Relaxed structures: Pd9AgSn2

In Pd9AgSn2, one Pd atom in 18 (site 2 of 4) was replaced by Co or Cu. All runs used one cell of 24 atoms, in which the atoms and the lattice relaxed.

Pd9AgSn2 (P4/mmm), relaxed in r2SCAN+rVV10:
{"group": "P4/mmm", "cell": {"a": 3.998, "c": 11.725}, "sites": [["Ag", "1c", 0.5, 0.5, 0], ["Pd", "1a", 0, 0, 0], ["Pd", "2e", 0, 0.5, 0.5], ["Pd", "2g", 0, 0, 0.3336], ["Pd", "4i", 0, 0.5, 0.1666], ["Sn", "2h", 0.5, 0.5, 0.3289]]}

Pd9AgSn2 (P4/mmm), relaxed in HSE06:
{"group": "P4/mmm", "cell": {"a": 4.03, "c": 11.718}, "sites": [["Ag", "1c", 0.5, 0.5, 0], ["Pd", "1a", 0, 0, 0], ["Pd", "2e", 0, 0.5, 0.5], ["Pd", "2g", 0, 0, 0.3341], ["Pd", "4i", 0, 0.5, 0.1688], ["Sn", "2h", 0.5, 0.5, 0.3289]]}

Pd9AgSn2 (P4/mmm), relaxed in HISS:
{"group": "P4/mmm", "cell": {"a": 4.025, "c": 11.708}, "sites": [["Ag", "1c", 0.5, 0.5, 0], ["Pd", "1a", 0, 0, 0], ["Pd", "2e", 0, 0.5, 0.5], ["Pd", "2g", 0, 0, 0.3345], ["Pd", "4i", 0, 0.5, 0.1699], ["Sn", "2h", 0.5, 0.5, 0.3289]]}

Co substituting for Pd (site 2 of 4) in Pd9AgSn2 (P4/mmm), 1 in 18, spin-polarized, relaxed in r2SCAN:
{"group": "Fmmm", "cell": {"a": 7.91, "b": 8.015, "c": 23.875}, "sites": [["Ag", "8c", 0, 0.25, 0.25], ["Co", "4b", 0, 0, 0.5], ["Pd", "4a", 0, 0, 0], ["Pd", "8d", 0.25, 0, 0.25], ["Pd", "8e", 0.25, 0.25, 0], ["Pd", "8i", 0, 0, 0.166], ["Pd", "8i", 0, 0, 0.3331], ["Pd", "16j", 0.25, 0.25, 0.1659], ["Pd", "16n", 0.2407, 0, 0.4187], ["Sn", "16m", 0, 0.2455, 0.0861]]}

Co substituting for Pd (site 2 of 4) in Pd9AgSn2 (P4/mmm), 1 in 18, spin-polarized, relaxed in PBEsol:
{"group": "Fmmm", "cell": {"a": 7.893, "b": 7.955, "c": 23.462}, "sites": [["Ag", "8c", 0, 0.25, 0.25], ["Co", "4b", 0, 0, 0.5], ["Pd", "4a", 0, 0, 0], ["Pd", "8d", 0.25, 0, 0.25], ["Pd", "8e", 0.25, 0.25, 0], ["Pd", "8i", 0, 0, 0.1656], ["Pd", "8i", 0, 0, 0.3328], ["Pd", "16j", 0.25, 0.25, 0.1663], ["Pd", "16n", 0.241, 0, 0.4188], ["Sn", "16m", 0, 0.2479, 0.0853]]}

Co substituting for Pd (site 2 of 4) in Pd9AgSn2 (P4/mmm), 1 in 18, spin-polarized, relaxed in r2SCAN+rVV10:
{"group": "Fmmm", "cell": {"a": 7.876, "b": 7.978, "c": 23.737}, "sites": [["Ag", "8c", 0, 0.25, 0.25], ["Co", "4b", 0, 0, 0.5], ["Pd", "4a", 0, 0, 0], ["Pd", "8d", 0.25, 0, 0.25], ["Pd", "8e", 0.25, 0.25, 0], ["Pd", "8i", 0, 0, 0.1661], ["Pd", "8i", 0, 0, 0.3329], ["Pd", "16j", 0.25, 0.25, 0.1661], ["Pd", "16n", 0.2411, 0, 0.4185], ["Sn", "16m", 0, 0.2458, 0.086]]}

Co substituting for Pd (site 2 of 4) in Pd9AgSn2 (P4/mmm), 1 in 18, spin-polarized, relaxed in HSE06:
{"group": "Fmmm", "cell": {"a": 7.885, "b": 8.055, "c": 23.912}, "sites": [["Ag", "8c", 0, 0.25, 0.25], ["Co", "4b", 0, 0, 0.5], ["Pd", "4a", 0, 0, 0], ["Pd", "8d", 0.25, 0, 0.25], ["Pd", "8e", 0.25, 0.25, 0], ["Pd", "8i", 0, 0, 0.1654], ["Pd", "8i", 0, 0, 0.3339], ["Pd", "16j", 0.25, 0.25, 0.165], ["Pd", "16n", 0.2407, 0, 0.4187], ["Sn", "16m", 0, 0.2439, 0.0864]]}

Co substituting for Pd (site 2 of 4) in Pd9AgSn2 (P4/mmm), 1 in 18, spin-polarized, relaxed in HISS:
{"group": "Fmmm", "cell": {"a": 7.874, "b": 8.079, "c": 23.799}, "sites": [["Ag", "8c", 0, 0.25, 0.25], ["Co", "4b", 0, 0, 0.5], ["Pd", "4a", 0, 0, 0], ["Pd", "8d", 0.25, 0, 0.25], ["Pd", "8e", 0.25, 0.25, 0], ["Pd", "8i", 0, 0, 0.165], ["Pd", "8i", 0, 0, 0.3341], ["Pd", "16j", 0.25, 0.25, 0.1646], ["Pd", "16n", 0.24, 0, 0.4187], ["Sn", "16m", 0, 0.2433, 0.0866]]}

Cu substituting for Pd (site 2 of 4) in Pd9AgSn2 (P4/mmm), 1 in 18, relaxed in r2SCAN:
{"group": "Fmmm", "cell": {"a": 7.811, "b": 8.083, "c": 23.954}, "sites": [["Ag", "8c", 0, 0.25, 0.25], ["Cu", "4b", 0, 0, 0.5], ["Pd", "4a", 0, 0, 0], ["Pd", "8d", 0.25, 0, 0.25], ["Pd", "8e", 0.25, 0.25, 0], ["Pd", "8i", 0, 0, 0.1657], ["Pd", "8i", 0, 0, 0.3323], ["Pd", "16j", 0.25, 0.25, 0.1655], ["Pd", "16n", 0.2343, 0, 0.4193], ["Sn", "16m", 0, 0.2415, 0.086]]}

Cu substituting for Pd (site 2 of 4) in Pd9AgSn2 (P4/mmm), 1 in 18, relaxed in PBEsol:
{"group": "Fmmm", "cell": {"a": 7.765, "b": 8.007, "c": 23.763}, "sites": [["Ag", "8c", 0, 0.25, 0.25], ["Cu", "4b", 0, 0, 0.5], ["Pd", "4a", 0, 0, 0], ["Pd", "8d", 0.25, 0, 0.25], ["Pd", "8e", 0.25, 0.25, 0], ["Pd", "8i", 0, 0, 0.1664], ["Pd", "8i", 0, 0, 0.3321], ["Pd", "16j", 0.25, 0.25, 0.1662], ["Pd", "16n", 0.2363, 0, 0.4189], ["Sn", "16m", 0, 0.2423, 0.086]]}

Cu substituting for Pd (site 2 of 4) in Pd9AgSn2 (P4/mmm), 1 in 18, relaxed in r2SCAN+rVV10:
{"group": "Fmmm", "cell": {"a": 7.78, "b": 8.041, "c": 23.828}, "sites": [["Ag", "8c", 0, 0.25, 0.25], ["Cu", "4b", 0, 0, 0.5], ["Pd", "4a", 0, 0, 0], ["Pd", "8d", 0.25, 0, 0.25], ["Pd", "8e", 0.25, 0.25, 0], ["Pd", "8i", 0, 0, 0.1659], ["Pd", "8i", 0, 0, 0.3322], ["Pd", "16j", 0.25, 0.25, 0.1658], ["Pd", "16n", 0.235, 0, 0.4192], ["Sn", "16m", 0, 0.242, 0.086]]}

Cu substituting for Pd (site 2 of 4) in Pd9AgSn2 (P4/mmm), 1 in 18, relaxed in HSE06:
{"group": "Fmmm", "cell": {"a": 7.807, "b": 8.096, "c": 23.99}, "sites": [["Ag", "8c", 0, 0.25, 0.25], ["Cu", "4b", 0, 0, 0.5], ["Pd", "4a", 0, 0, 0], ["Pd", "8d", 0.25, 0, 0.25], ["Pd", "8e", 0.25, 0.25, 0], ["Pd", "8i", 0, 0, 0.1648], ["Pd", "8i", 0, 0, 0.3331], ["Pd", "16j", 0.25, 0.25, 0.1647], ["Pd", "16n", 0.2336, 0, 0.4196], ["Sn", "16m", 0, 0.2403, 0.0863]]}

Cu substituting for Pd (site 2 of 4) in Pd9AgSn2 (P4/mmm), 1 in 18, relaxed in HISS:
{"group": "Fmmm", "cell": {"a": 7.802, "b": 8.116, "c": 23.862}, "sites": [["Ag", "8c", 0, 0.25, 0.25], ["Cu", "4b", 0, 0, 0.5], ["Pd", "4a", 0, 0, 0], ["Pd", "8d", 0.25, 0, 0.25], ["Pd", "8e", 0.25, 0.25, 0], ["Pd", "8i", 0, 0, 0.1642], ["Pd", "8i", 0, 0, 0.3333], ["Pd", "16j", 0.25, 0.25, 0.1642], ["Pd", "16n", 0.2331, 0, 0.4196], ["Sn", "16m", 0, 0.2404, 0.0864]]}
